Relaxed structures: AuCuSn2

Films of AuCuSn2 with (010) faces were cut to different thicknesses. Each has the bulk's composition, and bare surfaces. Indices refer to the conventional cell of the ordered crystal (Imm2). On the hexagonal axes of the simpler crystal in which Cu and Au aren't told apart, (010) is of the type {0001}. The in-plane lattice was held at the bulk's, and all atoms relaxed.

The (010) surface of AuCuSn2 (Imm2), 5.2 Å film, relaxed in PBEsol (Quantum ESPRESSO):
8
Lattice="7.2981 0 0 0 4.2691 0 0 0 18.0141" pbc="T T F"
Sn 2.533 0 6.664
Au 7.239 0 7.573
Cu 3.644 2.135 7.8
Sn 4.81 0 9.007
Sn 1.198 2.135 9.007
Cu 3.644 2.135 10.214
Au 7.239 0 10.441
Sn 2.533 0 11.35

The (010) surface of AuCuSn2 (Imm2), 10.5 Å film, relaxed in PBEsol (Quantum ESPRESSO):
16
Lattice="7.2981 0 0 0 4.2691 0 0 0 23.2603" pbc="T T F"
Sn 2.558 0 6.555
Au 0.038 0 7.659
Cu 3.612 2.135 7.73
Sn 4.763 0 8.839
Sn 1.254 2.135 8.947
Cu 3.764 2.135 10.198
Au 7.1 0 10.46
Sn 2.454 0 11.362
Sn 6.103 2.135 11.898
Au 3.451 2.135 12.8
Cu 0.115 0 13.062
Sn 4.903 0 14.313
Sn 1.114 2.135 14.422
Cu 7.261 0 15.53
Au 3.687 2.135 15.602
Sn 6.207 2.135 16.705
